Relaxed structures: BiVO4

Films of BiVO4 with (001) faces were cut to different thicknesses. Each has the bulk's composition, and bare surfaces. The in-plane lattice was held at the bulk's, and all atoms relaxed.

The (001) surface of BiVO4 (I41/a), 8.7 Å film, relaxed in PBEsol (VASP):
18
Lattice="5.1116 0 0 0 5.1116 0 0 0 20.6209" pbc="T T F"
O 0.493 1.155 6.563
O 2.063 3.957 6.563
V 1.278 0 7.491
Bi 3.834 2.556 7.533
O 2.59 0.825 8.387
O 5.077 4.287 8.387
O 0 1.829 9.392
O 2.555 3.282 9.392
Bi 3.834 0 10.31
V 1.278 2.556 10.31
O 2.004 1.278 11.229
O 0.551 3.833 11.229
O 4.658 1.243 12.234
O 3.009 3.868 12.234
Bi 1.278 0 13.088
V 3.834 2.556 13.13
O 2.679 1.771 14.058
O 4.989 3.341 14.058

The (001) surface of BiVO4 (I41/a), 11.6 Å film, relaxed in PBEsol (VASP):
24
Lattice="5.1116 0 0 0 5.1116 0 0 0 23.5132" pbc="T T F"
O 0.515 1.143 6.554
O 2.041 3.969 6.554
V 1.278 0 7.498
Bi 3.834 2.556 7.526
O 2.597 0.838 8.395
O 5.07 4.274 8.395
O 5.063 1.78 9.327
O 2.605 3.332 9.327
Bi 3.834 0 10.231
V 1.278 2.556 10.207
O 1.947 1.327 11.161
O 0.609 3.785 11.161
O 4.503 1.327 12.353
O 3.165 3.785 12.353
Bi 1.278 0 13.283
V 3.834 2.556 13.307
O 2.507 1.78 14.186
O 0.049 3.332 14.186
O 0.042 0.837 15.118
O 2.514 4.274 15.118
V 3.834 0 16.015
Bi 1.278 2.556 15.988
O 3.071 1.143 16.959
O 4.596 3.969 16.959
